Relaxed structures: Cd3Mg2STe4

In Cd3Mg2STe4, every Cd atom was replaced by Mn or Zn. Each began in the structure of Cd3Mg2STe4, and the atoms and the lattice relaxed within its symmetry.

Cd3Mg2STe4 (R3m), relaxed in HSE06:
{"group": "R3m", "cell": {"a": 4.519, "c": 55.146}, "sites": [["Cd", "3a", 0, 0, 0.1999], ["Cd", "3a", 0, 0, 0.395], ["Cd", "3a", 0, 0, 0.6033], ["Mg", "3a", 0, 0, 0.0055], ["Mg", "3a", 0, 0, 0.7969], ["S", "3a", 0, 0, 0.0497], ["Te", "3a", 0, 0, 0.2511], ["Te", "3a", 0, 0, 0.4463], ["Te", "3a", 0, 0, 0.6546], ["Te", "3a", 0, 0, 0.8476]]}

Cd3Mg2STe4 (R3m), relaxed in r2SCANh:
{"group": "R3m", "cell": {"a": 4.508, "c": 55.032}, "sites": [["Cd", "3a", 0, 0, 0.2], ["Cd", "3a", 0, 0, 0.3949], ["Cd", "3a", 0, 0, 0.6034], ["Mg", "3a", 0, 0, 0.0055], ["Mg", "3a", 0, 0, 0.7969], ["S", "3a", 0, 0, 0.0497], ["Te", "3a", 0, 0, 0.2511], ["Te", "3a", 0, 0, 0.4463], ["Te", "3a", 0, 0, 0.6547], ["Te", "3a", 0, 0, 0.8475]]}

Mn3Mg2STe4 (R3m), spin-polarized, not the ground state, relaxed in PBEsol:
{"group": "R3m", "cell": {"a": 4.352, "c": 53.586}, "sites": [["Mg", "3a", 0, 0, 0.0064], ["Mg", "3a", 0, 0, 0.7975], ["Mn", "3a", 0, 0, 0.2008], ["Mn", "3a", 0, 0, 0.3936], ["Mn", "3a", 0, 0, 0.6026], ["S", "3a", 0, 0, 0.0519], ["Te", "3a", 0, 0, 0.2512], ["Te", "3a", 0, 0, 0.4439], ["Te", "3a", 0, 0, 0.6524], ["Te", "3a", 0, 0, 0.8496]]}

Mn3Mg2STe4 (R3m), spin-polarized, not the ground state, relaxed in r2SCAN:
{"group": "R3m", "cell": {"a": 4.42, "c": 54.213}, "sites": [["Mg", "3a", 0, 0, 0.006], ["Mg", "3a", 0, 0, 0.7973], ["Mn", "3a", 0, 0, 0.2005], ["Mn", "3a", 0, 0, 0.3942], ["Mn", "3a", 0, 0, 0.6028], ["S", "3a", 0, 0, 0.051], ["Te", "3a", 0, 0, 0.2512], ["Te", "3a", 0, 0, 0.4448], ["Te", "3a", 0, 0, 0.6533], ["Te", "3a", 0, 0, 0.8489]]}

Mn3Mg2STe4 (R3m), spin-polarized, not the ground state, relaxed in r2SCANh:
{"group": "R3m", "cell": {"a": 4.424, "c": 54.312}, "sites": [["Mg", "3a", 0, 0, 0.0059], ["Mg", "3a", 0, 0, 0.7972], ["Mn", "3a", 0, 0, 0.2004], ["Mn", "3a", 0, 0, 0.3943], ["Mn", "3a", 0, 0, 0.6029], ["S", "3a", 0, 0, 0.0508], ["Te", "3a", 0, 0, 0.2512], ["Te", "3a", 0, 0, 0.445], ["Te", "3a", 0, 0, 0.6535], ["Te", "3a", 0, 0, 0.8487]]}

Zn3Mg2STe4 (R3m), relaxed in HSE06:
{"group": "R3m", "cell": {"a": 4.326, "c": 53.377}, "sites": [["Mg", "3a", 0, 0, 0.2014], ["Mg", "3a", 0, 0, 0.9951], ["S", "3a", 0, 0, 0.9493], ["Te", "3a", 0, 0, 0.1491], ["Te", "3a", 0, 0, 0.3491], ["Te", "3a", 0, 0, 0.5552], ["Te", "3a", 0, 0, 0.7489], ["Zn", "3a", 0, 0, 0.3988], ["Zn", "3a", 0, 0, 0.6047], ["Zn", "3a", 0, 0, 0.7985]]}

Zn3Mg2STe4 (R3m), relaxed in PBEsol:
{"group": "R3m", "cell": {"a": 4.277, "c": 53.04}, "sites": [["Mg", "3a", 0, 0, 0.2011], ["Mg", "3a", 0, 0, 0.995], ["S", "3a", 0, 0, 0.949], ["Te", "3a", 0, 0, 0.1486], ["Te", "3a", 0, 0, 0.3497], ["Te", "3a", 0, 0, 0.5556], ["Te", "3a", 0, 0, 0.749], ["Zn", "3a", 0, 0, 0.399], ["Zn", "3a", 0, 0, 0.6049], ["Zn", "3a", 0, 0, 0.7982]]}

Zn3Mg2STe4 (R3m), relaxed in r2SCAN:
{"group": "R3m", "cell": {"a": 4.312, "c": 53.235}, "sites": [["Mg", "3a", 0, 0, 0.2013], ["Mg", "3a", 0, 0, 0.9951], ["S", "3a", 0, 0, 0.9492], ["Te", "3a", 0, 0, 0.1489], ["Te", "3a", 0, 0, 0.3493], ["Te", "3a", 0, 0, 0.5553], ["Te", "3a", 0, 0, 0.7489], ["Zn", "3a", 0, 0, 0.3988], ["Zn", "3a", 0, 0, 0.6047], ["Zn", "3a", 0, 0, 0.7984]]}

Zn3Mg2STe4 (R3m), relaxed in r2SCANh:
{"group": "R3m", "cell": {"a": 4.306, "c": 53.216}, "sites": [["Mg", "3a", 0, 0, 0.2013], ["Mg", "3a", 0, 0, 0.9951], ["S", "3a", 0, 0, 0.9493], ["Te", "3a", 0, 0, 0.1489], ["Te", "3a", 0, 0, 0.3493], ["Te", "3a", 0, 0, 0.5553], ["Te", "3a", 0, 0, 0.7489], ["Zn", "3a", 0, 0, 0.3988], ["Zn", "3a", 0, 0, 0.6047], ["Zn", "3a", 0, 0, 0.7984]]}

Zn3Mg2STe4 (R3m), held on the lattice of Cd3Mg2STe4, relaxed in HSE06:
{"group": "R3m", "cell": {"a": 4.519, "c": 55.147}, "sites": [["Mg", "3a", 0, 0, 0.0045], ["Mg", "3a", 0, 0, 0.7983], ["S", "3a", 0, 0, 0.0501], ["Te", "3a", 0, 0, 0.2512], ["Te", "3a", 0, 0, 0.4452], ["Te", "3a", 0, 0, 0.651], ["Te", "3a", 0, 0, 0.8511], ["Zn", "3a", 0, 0, 0.2015], ["Zn", "3a", 0, 0, 0.3959], ["Zn", "3a", 0, 0, 0.6013]]}

Zn3Mg2STe4 (R3m), held on the lattice of Cd3Mg2STe4, relaxed in PBEsol:
{"group": "R3m", "cell": {"a": 4.481, "c": 54.693}, "sites": [["Mg", "3a", 0, 0, 0.2015], ["Mg", "3a", 0, 0, 0.9956], ["S", "3a", 0, 0, 0.9496], ["Te", "3a", 0, 0, 0.1483], ["Te", "3a", 0, 0, 0.3496], ["Te", "3a", 0, 0, 0.5551], ["Te", "3a", 0, 0, 0.7488], ["Zn", "3a", 0, 0, 0.399], ["Zn", "3a", 0, 0, 0.6043], ["Zn", "3a", 0, 0, 0.7982]]}

Zn3Mg2STe4 (R3m), held on the lattice of Cd3Mg2STe4, relaxed in r2SCAN:
{"group": "R3m", "cell": {"a": 4.517, "c": 55.094}, "sites": [["Mg", "3a", 0, 0, 0.2017], ["Mg", "3a", 0, 0, 0.9956], ["S", "3a", 0, 0, 0.9499], ["Te", "3a", 0, 0, 0.1487], ["Te", "3a", 0, 0, 0.3492], ["Te", "3a", 0, 0, 0.555], ["Te", "3a", 0, 0, 0.7488], ["Zn", "3a", 0, 0, 0.3987], ["Zn", "3a", 0, 0, 0.6041], ["Zn", "3a", 0, 0, 0.7983]]}

Zn3Mg2STe4 (R3m), held on the lattice of Cd3Mg2STe4, relaxed in r2SCANh:
{"group": "R3m", "cell": {"a": 4.508, "c": 55.033}, "sites": [["Mg", "3a", 0, 0, 0.0044], ["Mg", "3a", 0, 0, 0.7983], ["S", "3a", 0, 0, 0.0501], ["Te", "3a", 0, 0, 0.2512], ["Te", "3a", 0, 0, 0.445], ["Te", "3a", 0, 0, 0.6508], ["Te", "3a", 0, 0, 0.8513], ["Zn", "3a", 0, 0, 0.2017], ["Zn", "3a", 0, 0, 0.3959], ["Zn", "3a", 0, 0, 0.6013]]}
